Computed properties of La2CuVO6 (P4/mmm)

La2CuVO6 was derived from La2NiVO6 (P4/mmm; itself made from LaVO3 by substitution) by replacing Ni by Cu.

Method
We optimised the atoms and lattice with plane-wave PBEsol in GPAW, keeping the symmetry. We then ran MS2 (VASP) on the result. For comparison we relaxed it with the machine-learned potential PET-OMat-S.

Computing times, on virtual CPUs of a shared server
Method | k-points | One run
PBEsol (GPAW) | 8×8×4 | 3.3 min on 8 CPUs
MS2 (VASP) | 8×8×4 | not given
PET-OMat-S | n/a | under 1 s on 1 CPU
One run is the wall time to compute the 10-atom cell from scratch, at fixed geometry with those k-points, plus any analysis of its bands, orbitals and charges, which differs between methods.

A machine-learned potential finds that this structure, once disturbed, distorts and gains at least 95 meV per atom. The density of states is a broadened average over interpolated bands, and can be 20% or more from the value at the Fermi level itself. PBEsol often misses the gap of magnetic compounds like this one. The spins were started parallel, and another order may lie lower.

Structure
data_La2CuVO6
_symmetry_space_group_name_H-M 'P4/mmm'
_symmetry_Int_Tables_number 123
_cell_length_a 3.792
_cell_length_b 3.792
_cell_length_c 8.075
_cell_angle_alpha 90
_cell_angle_beta 90
_cell_angle_gamma 90
loop_
_atom_site_label
_atom_site_fract_x
_atom_site_fract_y
_atom_site_fract_z
O1 0 0 0.264
O2 0 0.5 0
O3 0 0.5 0.5
V1 0 0 0.5
Cu1 0 0 0
La1 0.5 0.5 0.2276

Properties
Property | Method and value
Formation energy (eV/atom) | PBEsol gives −2.569
Spin moment per atom (μB) | PBEsol gives 0.08, MS2 gives 0.15
Volume per atom (Å³) | PBEsol gives 11.61, PET-OMat-S gives 12.07
Bulk modulus (GPa) | PET-OMat-S gives 164
Density of states at E_F (states/eV per atom) | PBEsol gives 0.36, MS2 gives 0.29

It has no band gap in PBEsol, and the states at the Fermi level are mainly V d and Cu d.

Stability
At 0 K, PET-OMat-S finds it unstable, with imaginary vibration at the zone centre (down to 90i cm⁻¹).